Relaxed structures: Ag2PbO2

In Ag2PbO2, every Ag atom was replaced by Li, Na or Cu. Each began in the structure of Ag2PbO2, and the atoms and the lattice relaxed within its symmetry.

Cu2PbO2 (C2/c), relaxed in PBE (Quantum ESPRESSO) (doubtful):
{"group": "C2/c", "cell": {"a": 8.22, "b": 8.415, "c": 6.094, "beta": 132.36}, "sites": [["Cu", "4b", 0, 0.5, 0], ["Cu", "4d", 0.25, 0.25, 0.5], ["O", "8f", 0.2145, 0.071, 0.2908], ["Pb", "4e", 0, 0.1262, 0.75]]}

Na2PbO2 (C2/c), held on the lattice of Ag2PbO2, relaxed in PBE (Quantum ESPRESSO):
{"group": "C2/c", "cell": {"a": 8.796, "b": 9.128, "c": 6.233, "beta": 131.72}, "sites": [["Na", "4b", 0, 0.5, 0], ["Na", "4d", 0.25, 0.25, 0.5], ["O", "8f", 0.1914, 0.0546, 0.2659], ["Pb", "4e", 0, 0.1058, 0.75]]}
